Relaxed structures: C2H8N2

In C2H8N2 at 2 GPa, every C atom was replaced by Si or Ge. Each began in the structure of C2H8N2, and the atoms and the lattice relaxed at 2 GPa within its symmetry.

C2H8N2 (P21/c), at 2 GPa, relaxed in rVV10 (Quantum ESPRESSO):
{"group": "P2_1/c", "cell": {"a": 4.762, "b": 4.894, "c": 6.793, "beta": 108.63}, "sites": [["C", "4e", 0.4665, 0.1269, 0.93], ["H", "4e", 0.0188, 0.0677, 0.7987], ["H", "4e", 0.1082, 0.2405, 0.5101], ["H", "4e", 0.3814, 0.7066, 0.9929], ["H", "4e", 0.4849, 0.5799, 0.7147], ["N", "4e", 0.1582, 0.2253, 0.8753]]}

C2H8N2 (P21/c), at 2 GPa, relaxed in LDA (VASP):
{"group": "P2_1/c", "cell": {"a": 4.643, "b": 4.706, "c": 6.498, "beta": 108.6}, "sites": [["C", "4e", 0.4647, 0.13, 0.9278], ["H", "4e", 0.0111, 0.0598, 0.7916], ["H", "4e", 0.1013, 0.2404, 0.515], ["H", "4e", 0.3775, 0.6961, 0.9923], ["H", "4e", 0.4843, 0.5812, 0.7237], ["N", "4e", 0.1527, 0.2264, 0.8736]]}

Si2H8N2 (P21/c), at 2 GPa, relaxed in HSE06+D3 (VASP):
{"group": "P2_1/c", "cell": {"a": 5.082, "b": 5.895, "c": 8.044, "beta": 112.97}, "sites": [["H", "4e", 0.0404, 0.195, 0.464], ["H", "4e", 0.0624, 0.6505, 0.7207], ["H", "4e", 0.3628, 0.6555, 0.0036], ["H", "4e", 0.4549, 0.1132, 0.7343], ["N", "4e", 0.0879, 0.2387, 0.3574], ["Si", "4e", 0.431, 0.1609, 0.9091]]}

Si2H8N2 (P21/c), at 2 GPa, relaxed in rVV10 (Quantum ESPRESSO):
{"group": "P2_1/c", "cell": {"a": 5.051, "b": 5.913, "c": 7.994, "beta": 113.35}, "sites": [["H", "4e", 0.0362, 0.19, 0.4663], ["H", "4e", 0.0722, 0.6531, 0.7219], ["H", "4e", 0.3585, 0.653, 0.0025], ["H", "4e", 0.4511, 0.1173, 0.7297], ["N", "4e", 0.0812, 0.2323, 0.3557], ["Si", "4e", 0.431, 0.1629, 0.9086]]}

Si2H8N2 (P21/c), at 2 GPa, relaxed in r2SCAN+D3(BJ) (our DFT code):
{"group": "P2_1/c", "cell": {"a": 5.018, "b": 5.871, "c": 7.95, "beta": 113.55}, "sites": [["H", "4e", 0.0377, 0.1893, 0.4672], ["H", "4e", 0.0746, 0.654, 0.7193], ["H", "4e", 0.3618, 0.6533, 0.003], ["H", "4e", 0.4477, 0.1173, 0.7301], ["N", "4e", 0.0801, 0.2335, 0.3573], ["Si", "4e", 0.4277, 0.1626, 0.9085]]}

Si2H8N2 (P21/c), at 2 GPa, relaxed in LDA (VASP):
{"group": "P2_1/c", "cell": {"a": 4.907, "b": 5.666, "c": 7.628, "beta": 111.85}, "sites": [["H", "4e", 0.0259, 0.1867, 0.4684], ["H", "4e", 0.0686, 0.6555, 0.7301], ["H", "4e", 0.348, 0.6405, 0.9989], ["H", "4e", 0.4636, 0.1236, 0.721], ["N", "4e", 0.0816, 0.2237, 0.3541], ["Si", "4e", 0.435, 0.1691, 0.9078]]}

Ge2H8N2 (P21/c), at 2 GPa, relaxed in HSE06+D3 (VASP):
{"group": "P2_1/c", "cell": {"a": 5.187, "b": 5.954, "c": 8.144, "beta": 112.91}, "sites": [["Ge", "4e", 0.4433, 0.1646, 0.9072], ["H", "4e", 0.0485, 0.1935, 0.4604], ["H", "4e", 0.0494, 0.6523, 0.7192], ["H", "4e", 0.3514, 0.6478, 0.0019], ["H", "4e", 0.4645, 0.1152, 0.7289], ["N", "4e", 0.0858, 0.2247, 0.3493]]}

Ge2H8N2 (P21/c), at 2 GPa, relaxed in rVV10 (Quantum ESPRESSO):
{"group": "P2_1/c", "cell": {"a": 5.156, "b": 5.994, "c": 8.111, "beta": 113.42}, "sites": [["Ge", "4e", 0.4429, 0.1661, 0.9056], ["H", "4e", 0.0435, 0.1865, 0.4604], ["H", "4e", 0.0608, 0.6573, 0.7224], ["H", "4e", 0.346, 0.6454, 0.0025], ["H", "4e", 0.4589, 0.1178, 0.7227], ["N", "4e", 0.0767, 0.2159, 0.3451]]}

Ge2H8N2 (P21/c), at 2 GPa, relaxed in r2SCAN+D3(BJ) (our DFT code):
{"group": "P2_1/c", "cell": {"a": 5.129, "b": 5.939, "c": 8.059, "beta": 113.38}, "sites": [["Ge", "4e", 0.4425, 0.1652, 0.9068], ["H", "4e", 0.049, 0.1877, 0.4631], ["H", "4e", 0.0577, 0.656, 0.7179], ["H", "4e", 0.3486, 0.6472, 0.0015], ["H", "4e", 0.4596, 0.1171, 0.7255], ["N", "4e", 0.0806, 0.2192, 0.3486]]}

Ge2H8N2 (P21/c), at 2 GPa, relaxed in LDA (VASP):
{"group": "P2_1/c", "cell": {"a": 5.025, "b": 5.733, "c": 7.79, "beta": 112.03}, "sites": [["Ge", "4e", 0.4509, 0.1714, 0.9056], ["H", "4e", 0.0393, 0.1848, 0.4635], ["H", "4e", 0.0529, 0.6577, 0.7287], ["H", "4e", 0.3335, 0.6333, 0.9966], ["H", "4e", 0.4749, 0.1218, 0.7161], ["N", "4e", 0.0808, 0.2084, 0.3448]]}
